Computed properties of InAlSe2 (R-3m)

InAlSe2 was built from InAlTe2 (I4/mcm; itself a constructed crystal) by relaxing it anew from a structure of space group R-3m, then replacing Te by Se.

VASP relaxed the cell in r2SCAN, with PBE PAW potentials (Al, Se, In_d), a 450 eV cutoff, Gaussian smearing of 0.1 eV. That geometry also served for RPA@r2SCAN (VASP). A copy was also relaxed with PBEsol (VASP).

Computing times, on virtual CPUs of a shared Intel Xeon server
Method | k-points | One run
r2SCAN (VASP) | 10×10×10 | not given
PBEsol (VASP) | 10×10×10 | not given
MS2 (GPAW) | 10×10×10 | 11 min on 6 CPUs
TM (VASP) | 10×10×10 | not given
HSE06 (VASP) | 8×8×8 | not given
RPA@r2SCAN (VASP) | n/a | not given
One run is the wall time to compute the 4-atom cell from scratch, at fixed geometry with those k-points, plus any analysis of its bands, orbitals and charges, which differs between methods. HSE06 (VASP) takes its exact exchange from every second k-point along each axis. The RPA's time for a cell covers about twenty starts of its program, on the primitive cell and several k-meshes, which count as one run.

The RPA's numerical error is about 5 meV per atom in a crystal with a clear gap and 15 in one without, or at times three times that, so it doesn't resolve smaller differences. The density of states is a broadened average over interpolated bands, and can be 20% or more from the value at the Fermi level itself.

The crystal is trigonal (R-3m). Its primitive cell in extended XYZ format, in Å:
4
Lattice="-3.7502 0 0 1.8751 -3.2478 0 1.8751 1.0826 7.7363" pbc="T T T"
Al 1.875 -1.083 3.868
In 0 0 0
Se 0 0 5.272
Se 0 -2.165 2.465

Property | r2SCAN | PBEsol | RPA@r2SCAN
Formation energy (eV/atom) | −0.694 | −0.597 | −0.779
Volume per atom (Å³) | 23.56 | 22.82 | n/a
Bulk modulus (GPa) | 52 | 53 | n/a
Density of states at E_F (states/eV per atom) | 0.07 | 0.11 | n/a
Shear modulus (GPa) | 24 | 24 | n/a
Debye temperature from elasticity (K) | 247 | 245 | n/a

It has no band gap in r2SCAN, and the states at the Fermi level are mainly Se p and In p. It has none in HSE06 either.

At 0 K, PBEsol finds no imaginary vibration at the zone centre, though the machine-learned potential SevenNet-0 finds it unstable, with imaginary vibration at the zone centre (down to 53i cm⁻¹).